Relaxed structures: Mg2PbSn2S5

Biaxial strain was applied to Mg2PbSn2S5 in the (001) plane. Positive strain is tensile. Indices refer to the conventional cell of the ordered crystal (I4/mmm). The atoms and the rest of the lattice relaxed, so that the only stress is the imposed one.

Mg2PbSn2S5 (I4/mmm), -1% biaxial strain in the (001) plane, relaxed in PBE (VASP):
{"group": "I4/mmm", "cell": {"a": 4.017, "c": 28.098}, "sites": [["Mg", "4e", 0, 0, 0.2042], ["Pb", "2a", 0, 0, 0], ["S", "2b", 0, 0, 0.5], ["S", "4e", 0, 0, 0.1128], ["S", "4e", 0, 0, 0.2939], ["Sn", "4e", 0, 0, 0.3923]]}

Mg2PbSn2S5 (I4/mmm), +1% biaxial strain in the (001) plane, relaxed in PBE (VASP):
{"group": "I4/mmm", "cell": {"a": 4.098, "c": 27.918}, "sites": [["Mg", "4e", 0, 0, 0.2041], ["Pb", "2a", 0, 0, 0], ["S", "2b", 0, 0, 0.5], ["S", "4e", 0, 0, 0.1128], ["S", "4e", 0, 0, 0.2935], ["Sn", "4e", 0, 0, 0.3917]]}

Mg2PbSn2S5 (I4/mmm), +2% biaxial strain in the (001) plane, relaxed in PBE (VASP):
{"group": "I4/mmm", "cell": {"a": 4.139, "c": 27.815}, "sites": [["Mg", "4e", 0, 0, 0.204], ["Pb", "2a", 0, 0, 0], ["S", "2b", 0, 0, 0.5], ["S", "4e", 0, 0, 0.1126], ["S", "4e", 0, 0, 0.2934], ["Sn", "4e", 0, 0, 0.3916]]}

Mg2PbSn2S5 (I4/mmm), +2% biaxial strain in the (001) plane, other dimensions held, relaxed in PBE (VASP):
{"group": "I4/mmm", "cell": {"a": 4.139, "c": 28.022}, "sites": [["Mg", "4e", 0, 0, 0.2042], ["Pb", "2a", 0, 0, 0], ["S", "2b", 0, 0, 0.5], ["S", "4e", 0, 0, 0.1132], ["S", "4e", 0, 0, 0.2933], ["Sn", "4e", 0, 0, 0.3912]]}
